Ta6InPb (Pm-3)

Ta6InPb was modelled from Ta6InSn (Pm-3; itself made from Nb3Sn by substitution) by replacing Sn by Pb.

Method
VASP relaxed the cell in PBE, with PBE PAW potentials (In_d, Ta_pv, Pb_d), a 500 eV cutoff, Gaussian smearing of 0.1 eV. A copy was also relaxed with the machine-learned potential SevenNet-l3i5 and r2SCAN (VASP).

Computing times, on virtual CPUs of a shared server
Method | k-points | One run
PBE (VASP) | 7×7×7 | 91 s on 1 CPU
r2SCAN (VASP) | 7×7×7 | 3.1 min on 1 CPU
SevenNet-l3i5 | n/a | under 1 s on 1 CPU
One run is the wall time to compute the 8-atom cell from scratch, at fixed geometry with those k-points, plus any analysis of its bands, orbitals and charges, which differs between methods.

The density of states is a broadened average over interpolated bands, and can be 20% or more from the value at the Fermi level itself.

Properties
Property | PBE | SevenNet-l3i5 | r2SCAN
Formation energy (eV/atom) | 0.223 | 0.187 | 0.161
Volume per atom (Å³) | 19.18 | 19.31 | 18.93
Bulk modulus (GPa) | n/a | 166 | n/a
Density of states at E_F (states/eV per atom) | 1.39 | n/a | 1.27

It has no band gap in PBE, and the states at the Fermi level are mainly Ta d.

Stability
At 0 K, SevenNet-l3i5 finds no imaginary vibration in a supercell of 64 atoms. In PBE it is unstable against its elements.

Structure
data_Ta6InPb
_symmetry_space_group_name_H-M 'Pm-3'
_symmetry_Int_Tables_number 200
_cell_length_a 5.353
_cell_length_b 5.353
_cell_length_c 5.353
_cell_angle_alpha 90
_cell_angle_beta 90
_cell_angle_gamma 90
loop_
_atom_site_label
_atom_site_fract_x
_atom_site_fract_y
_atom_site_fract_z
In1 0.5 0.5 0.5
Pb1 0 0 0
Ta1 0 0.2511 0.5